Relaxed structures: SrHfSb4

In SrHfSb4, one Hf atom in 4 was replaced by Sc or W. All runs used one cell of 24 atoms, in which the atoms and the lattice relaxed.

SrHfSb4 (Aem2), relaxed in PBE (VASP):
{"group": "Aem2", "cell": {"a": 18.797, "b": 6.105, "c": 6.048}, "sites": [["Hf", "4c", 0.1201, 0.25, 0.9307], ["Sb", "4a", 0, 0, 0.1585], ["Sb", "4b", 0.5, 0, 0.3326], ["Sb", "4c", 0.1626, 0.25, 0.4167], ["Sb", "4c", 0.272, 0.25, 0.0819], ["Sr", "4c", 0.3503, 0.25, 0.5796]]}

Sc substituting for Hf in SrHfSb4 (Aem2), 1 in 4, relaxed in PBE (VASP):
24
Lattice="-0.0385 0 6.024 0 -6.1757 0 18.7576 0 -0.1212" pbc="T T T"
Hf 16.488 -4.632 0.331
Hf 2.254 -1.544 0.442
Sb 15.685 -1.544 0.38
Sb 3.072 -4.632 0.511
Sb 9.369 -2.99 0.916
Sb 9.369 -0.098 0.916
Sb 18.738 -3.086 1.972
Sb 18.738 -0.002 1.972
Sb 5.172 -4.632 2.444
Sr 12.154 -4.632 2.395
Sb 13.617 -1.544 2.384
Sr 6.558 -1.544 2.518
Hf 16.458 -1.544 3.315
Sb 15.666 -4.632 3.403
Sc 2.335 -4.632 3.472
Sb 3.023 -1.544 3.551
Sb 9.352 -6.079 3.927
Sb 9.352 -3.185 3.927
Sb 18.7 -3.08 4.986
Sb 18.7 -0.008 4.986
Sb 13.604 -4.632 5.405
Sr 12.134 -1.544 5.4
Sr 6.533 -4.632 5.48
Sb 5.076 -1.544 5.559

W substituting for Hf in SrHfSb4 (Aem2), 1 in 4, relaxed in PBE (VASP):
24
Lattice="0.169 0.0475 6.0659 0.0386 -6.2256 -0.0485 18.4434 -0.1152 0.5259" pbc="T T T"
Sb 3.049 -4.466 0.526
Hf 2.162 -1.207 0.463
Hf 16.32 -4.494 0.647
Sb 15.529 -1.517 0.881
Sb 9.313 -6.209 1.418
Sb 9.264 -3.312 1.406
Sb 0.172 -3.031 1.888
Sb 18.232 -6.259 2.337
Sr 12.123 -4.736 2.943
Sr 6.588 -1.68 2.95
Sb 13.528 -1.637 2.939
Sb 4.779 -4.867 2.995
W 2.02 -5.017 3.083
Sb 3.062 -1.287 3.441
Sb 15.615 -4.829 3.861
Hf 16.322 -1.862 3.952
Sb 9.397 -3.077 4.477
Sb 9.322 -0.169 4.463
Sb 0.586 -3.13 4.844
Sb 18.48 -0.089 5.417
Sb 13.608 -4.633 5.935
Sr 6.664 -4.732 5.974
Sb 5.165 -1.604 6.017
Sr 12.177 -1.554 6.017
